Crystal record: Cu4Sn2S2Te3Se (P1)

Cu4Sn2S2Te3Se was derived from Cu2SnSSe2 (Cmc21) by replacing 75% of the Se by Te in an ordered pattern.

Method
r2SCAN: meta-GGA DFT, gave the structure
HSE06: hybrid DFT, relaxed for itself
PBEsol: plane-wave DFT, relaxed for itself

Computing times, on virtual CPUs of a shared Intel Xeon server
Method | k-points | One run
r2SCAN | 5×5×5 | 5.3 min on 2 CPUs
PBEsol | 5×5×5 | 3.5 min on 2 CPUs
HSE06 | 5×5×5 | 3.5 min on 16 CPUs
One run is the wall time to compute the 12-atom cell from scratch, at fixed geometry with those k-points, plus any analysis of its bands, orbitals and charges, which differs between methods.

Spin-orbit coupling is left out of the properties listed below, though the crystal holds Te. The formation energy's elemental references include the S8 molecule. The density of states is a broadened average over interpolated bands, and can be 20% or more from the value at the Fermi level itself.

Structure
Triclinic, P1 (No. 1), with a = 6.783 Å, b = 7.064 Å, c = 7.112 Å, α = 60.5°, β = 89.8°, γ = 90.0°
S (0.112, 0.675, 0.000), (0.611, 0.324, 0.995)
Cu (0.013, 0.985, 0.697), (0.511, 0.031, 0.303), (0.013, 0.650, 0.318), (0.484, 0.335, 0.695)
Te (0.636, 0.026, 0.648), (0.137, 0.982, 0.351), (0.636, 0.663, 0.358)
Se (0.132, 0.333, 0.651)
Sn (0.491, 0.661, 0.000), (0.993, 0.337, 0.985)

Properties
Property | r2SCAN | HSE06 | PBEsol
Band gap (eV) | 0.07 | 0.53 | 0.00
Formation energy (eV/atom) | −0.248 | −0.298 | −0.177
Volume per atom (Å³) | 24.72 | 25.02 | 24.11
Density of states within 0.4 eV of E_F (states/eV per atom) | n/a | n/a | 0.32

The r2SCAN gap is so narrow that the bands may be crossed or inverted.

Stability
At 0 K, r2SCAN finds no imaginary vibration at the zone centre. Its r2SCAN energy of mixing from Cu2SnSSe2 and Cu2SnSTe2 in the Cmc21 structure is +6 meV/atom.